Computed properties of MgZnSi2P4 (P21)

MgZnSi2P4 was modelled from MgZnSi2N4 (P21; itself made from MgSiN2 by substitution) by replacing N by P.

How was it computed?
Structure relaxed by PBE in a DFT program. Also run on that structure: the hybrid HSE06. Relaxed separately: the machine-learned potential SevenNet-l3i5.

Computing times, on virtual CPUs of a shared Intel Xeon (Granite Rapids) server
Method | k-points | One run
PBE | 5×5×4 | 2.9 min on 1 CPU
r2SCAN | 5×5×4 | 1.9 min on 1 CPU
HSE06 | 3×3×2 | 9.9 min on 1 CPU
SevenNet-l3i5 | n/a | under 1 s on 1 CPU
One run is the wall time to compute the 16-atom cell from scratch, at fixed geometry with those k-points, plus any analysis of its bands, orbitals and charges, which differs between methods.

The formation energy's elemental references include orthorhombic P.

Where are the atoms?
The crystal is monoclinic (P21). Its primitive cell in fractional coordinates:
a, b, c = 6.581, 6.311, 7.831 Å; α, β, γ = 90°, 89.91°, 90°
P 0.6008 0.3968 0.1448
P 0.3992 0.8968 0.8552
P 0.9027 0.8819 0.6312
P 0.0973 0.3819 0.3688
P 0.5756 0.3598 0.6094
P 0.0483 0.3589 0.8833
P 0.9517 0.8589 0.1167
P 0.4244 0.8598 0.3906
Mg 0.5912 0.9959 0.1234
Mg 0.4088 0.4959 0.8766
Si 0.0703 0.9983 0.8694
Si 0.9297 0.4983 0.1306
Si 0.4259 0.4989 0.3782
Si 0.5741 0.9989 0.6218
Zn 0.9111 0.5017 0.6205
Zn 0.0889 0.0017 0.3795

What does the calculation predict?
Property | Method and value
Band gap (eV) | PBE gives 1.49, HSE06 gives 2.25
Formation energy (eV/atom) | PBE gives −0.378, SevenNet-l3i5 gives −0.376
Volume per atom (Å³) | PBE gives 20.33, SevenNet-l3i5 gives 20.39
Harmonic-mean electron mass (m_e) | PBE gives 0.299
Harmonic-mean hole mass (m_e) | PBE gives 0.39

In PBE the gap is direct; the valence edge is mainly P p.